Relaxed structures: SrSbS4

Biaxial strain was applied to SrSbS4 in the (001) plane. Positive strain is tensile. Indices refer to the conventional cell of the ordered crystal (P-1). The atoms and the rest of the lattice relaxed, so that the only stress is the imposed one.

SrSbS4 (P-1), relaxed in r2SCAN (VASP):
{"group": "P-1", "cell": {"a": 5.563, "b": 6.984, "c": 8.451, "alpha": 108.11, "beta": 93.51, "gamma": 90.67}, "sites": [["S", "2i", 0.2055, 0.4861, 0.1324], ["S", "2i", 0.2323, 0.0227, 0.3661], ["S", "2i", 0.2337, 0.5542, 0.5817], ["S", "2i", 0.3668, 0.8975, 0.9309], ["Sb", "2i", 0.3703, 0.3098, 0.3069], ["Sr", "2i", 0.2919, 0.2276, 0.7693]]}

SrSbS4 (P-1), -1.5% biaxial strain in the (001) plane, relaxed in r2SCAN (VASP):
{"group": "P-1", "cell": {"a": 5.482, "b": 6.882, "c": 8.52, "alpha": 107.96, "beta": 93.24, "gamma": 90.87}, "sites": [["S", "2i", 0.2029, 0.4859, 0.1325], ["S", "2i", 0.2311, 0.556, 0.5799], ["S", "2i", 0.2322, 0.0167, 0.3656], ["S", "2i", 0.3639, 0.8975, 0.9313], ["Sb", "2i", 0.3689, 0.3083, 0.3064], ["Sr", "2i", 0.2846, 0.229, 0.7696]]}

SrSbS4 (P-1), -1.5% biaxial strain in the (001) plane, relaxed in PBEsol (VASP):
{"group": "P-1", "cell": {"a": 5.352, "b": 6.793, "c": 8.406, "alpha": 107.34, "beta": 93.72, "gamma": 91.44}, "sites": [["S", "2i", 0.181, 0.4824, 0.1231], ["S", "2i", 0.2246, 0.5521, 0.581], ["S", "2i", 0.2273, 0.0062, 0.3649], ["S", "2i", 0.3632, 0.8881, 0.9359], ["Sb", "2i", 0.3596, 0.3068, 0.3053], ["Sr", "2i", 0.2951, 0.2245, 0.7734]]}

SrSbS4 (P-1), +1.5% biaxial strain in the (001) plane, relaxed in r2SCAN (VASP):
{"group": "P-1", "cell": {"a": 5.649, "b": 7.091, "c": 8.366, "alpha": 108.07, "beta": 93.74, "gamma": 90.86}, "sites": [["S", "2i", 0.2079, 0.4835, 0.1306], ["S", "2i", 0.2315, 0.0289, 0.3674], ["S", "2i", 0.2368, 0.5506, 0.5835], ["S", "2i", 0.3697, 0.8967, 0.9311], ["Sb", "2i", 0.3719, 0.311, 0.3072], ["Sr", "2i", 0.3112, 0.2259, 0.7702]]}

SrSbS4 (P-1), +1.5% biaxial strain in the (001) plane, relaxed in PBEsol (VASP):
{"group": "P-1", "cell": {"a": 5.515, "b": 7.0, "c": 8.262, "alpha": 107.72, "beta": 94.34, "gamma": 91.44}, "sites": [["S", "2i", 0.1881, 0.4805, 0.1214], ["S", "2i", 0.2268, 0.018, 0.3651], ["S", "2i", 0.2295, 0.5476, 0.5836], ["S", "2i", 0.3682, 0.8894, 0.9342], ["Sb", "2i", 0.3637, 0.3094, 0.3052], ["Sr", "2i", 0.3096, 0.2203, 0.7706]]}

SrSbS4 (P-1), +3% biaxial strain in the (001) plane, relaxed in r2SCAN (VASP):
{"group": "P-1", "cell": {"a": 5.733, "b": 7.196, "c": 8.277, "alpha": 107.9, "beta": 93.82, "gamma": 90.86}, "sites": [["S", "2i", 0.2101, 0.478, 0.1271], ["S", "2i", 0.2313, 0.0366, 0.3711], ["S", "2i", 0.2397, 0.5479, 0.5853], ["S", "2i", 0.3709, 0.8985, 0.9309], ["Sb", "2i", 0.375, 0.3115, 0.3078], ["Sr", "2i", 0.3401, 0.2269, 0.7713]]}

SrSbS4 (P-1), +3% biaxial strain in the (001) plane, relaxed in PBEsol (VASP):
{"group": "P-1", "cell": {"a": 5.596, "b": 7.104, "c": 8.182, "alpha": 107.74, "beta": 94.46, "gamma": 91.44}, "sites": [["S", "2i", 0.1937, 0.4772, 0.1191], ["S", "2i", 0.2251, 0.0256, 0.3676], ["S", "2i", 0.232, 0.5454, 0.5848], ["S", "2i", 0.3688, 0.8921, 0.9327], ["Sb", "2i", 0.367, 0.31, 0.3053], ["Sr", "2i", 0.3307, 0.2212, 0.77]]}

SrSbS4 (P-1), +3% biaxial strain in the (001) plane, other dimensions held, relaxed in r2SCAN (VASP):
{"group": "P-1", "cell": {"a": 5.733, "b": 7.196, "c": 8.472, "alpha": 108.56, "beta": 93.69, "gamma": 90.87}, "sites": [["S", "2i", 0.2131, 0.4781, 0.1316], ["S", "2i", 0.2356, 0.0351, 0.3692], ["S", "2i", 0.2398, 0.5466, 0.5842], ["S", "2i", 0.3706, 0.9003, 0.9288], ["Sb", "2i", 0.376, 0.3112, 0.308], ["Sr", "2i", 0.3331, 0.2279, 0.7715]]}

SrSbS4 (P-1), +3% biaxial strain in the (001) plane, other dimensions held, relaxed in PBEsol (VASP):
{"group": "P-1", "cell": {"a": 5.596, "b": 7.104, "c": 8.359, "alpha": 108.07, "beta": 94.15, "gamma": 91.44}, "sites": [["S", "2i", 0.1975, 0.4785, 0.1239], ["S", "2i", 0.2296, 0.0255, 0.3667], ["S", "2i", 0.2322, 0.5437, 0.5841], ["S", "2i", 0.369, 0.8932, 0.9317], ["Sb", "2i", 0.3685, 0.3106, 0.306], ["Sr", "2i", 0.3257, 0.2226, 0.7719]]}
